Crystal record: PbMgS2 (P-6m2)

This crystal was derived from PbZnS2 (P-6m2; itself made from GaSe by substitution) by replacing Zn by Mg.

We optimised the atoms and lattice with plane-wave rVV10 in the DFT code, keeping the symmetry.

Computing times, on virtual CPUs of a shared Intel Xeon (Granite Rapids) server
Method | k-points | One run
rVV10 | 12×12×3 | 2.5 min on 1 CPU
HSE06 | 7×7×1 | 3.2 min on 1 CPU
One run is the wall time to compute the 8-atom cell from scratch, at fixed geometry with those k-points, plus any analysis of its bands, orbitals and charges, which differs between methods.

A machine-learned potential finds that this structure, once disturbed, distorts and gains at least 19 meV per atom. The density of states is a broadened average over interpolated bands, and can be 20% or more from the value at the Fermi level itself. The orbitals' densities at the program's own Fermi level add up to more than the rVV10 density of states. Two such values in three are over 10% too low, and some by half. The formation energy's elemental references include the S8 molecule. The geometry comes from the rVV10 functional, which tends to make lattice constants too large, by up to about 3%.

The crystal is hexagonal (P-6m2). Its primitive cell in POSCAR format:
PbMgS2
1.0
4.1027 0 0
-2.0513 3.553 0
0 0 16.391
S Mg Pb
4 2 2
Direct
0.6667 0.3333 0.7982
0.6667 0.3333 0.2018
0.3333 0.6667 0.6162
0.3333 0.6667 0.3838
0.6667 0.3333 0.3673
0.6667 0.3333 0.6327
0 0 0.1173
0 0 0.8827

Property | rVV10
Formation energy (eV/atom) | −0.845
Volume per atom (Å³) | 29.87
Density of states at E_F (states/eV per atom) | 0.24

It has no band gap in rVV10, and the states at the Fermi level are mainly S p and Pb p.